Cubic Cu2WO4 from first principles

Cu2WO4 was derived from Na2WO4 (Fd-3m) by replacing Na by Cu.

How was it computed?
We optimised the atoms and lattice with plane-wave PBEsol in VASP, keeping the symmetry. We then ran LDA+U (Quantum ESPRESSO; U = 6 eV on Cu 3d with atomic projectors) on the result. For comparison we relaxed it with the machine-learned potential SevenNet-l3i5.

Computing times, on virtual CPUs of a shared server
Method | k-points | One run
PBEsol (VASP) | 5×5×5 | not given
LDA+U (Quantum ESPRESSO) | 5×5×5 | 6.9 min on 1 CPU
r2SCAN (GPAW) | 5×5×5 | not given
SevenNet-l3i5 | n/a | 1.6 s on 1 CPU
One run is the wall time to compute the 14-atom cell from scratch, at fixed geometry with those k-points, plus any analysis of its bands, orbitals and charges, which differs between methods.

A machine-learned potential finds that this structure, once disturbed, distorts and gains at least 133 meV per atom. Spin-orbit coupling is left out of the properties listed below, though the crystal holds W.

Where are the atoms?
The crystal is cubic (Fd-3m). Its primitive cell in fractional coordinates:
a, b, c = 6.072, 6.072, 6.072 Å; α, β, γ = 60°, 60°, 60°
O 0.3815 0.8728 0.8728
O 0.8728 0.3815 0.8728
O 0.8728 0.8728 0.3815
O 0.8728 0.8728 0.8728
O 0.8685 0.3772 0.3772
O 0.3772 0.8685 0.3772
O 0.3772 0.3772 0.8685
O 0.3772 0.3772 0.3772
Cu 0.625 0.125 0.125
Cu 0.125 0.625 0.125
Cu 0.125 0.125 0.625
Cu 0.125 0.125 0.125
W 0.75 0.75 0.75
W 0.5 0.5 0.5

What is known of its stability?
At 0 K, PBEsol finds it unstable against strain.

What does the calculation predict?
Band gap (eV): PBEsol gives 0.74, LDA+U gives 1.79
Formation energy (eV/atom): PBEsol gives −1.227
Volume per atom (Å³): PBEsol gives 11.30, SevenNet-l3i5 gives 12.04
Harmonic-mean electron mass (m_e): PBEsol gives 0.441

In PBEsol the gap is direct; the valence edge is mainly Cu d; the conduction edge is mainly O s, Cu s and W s.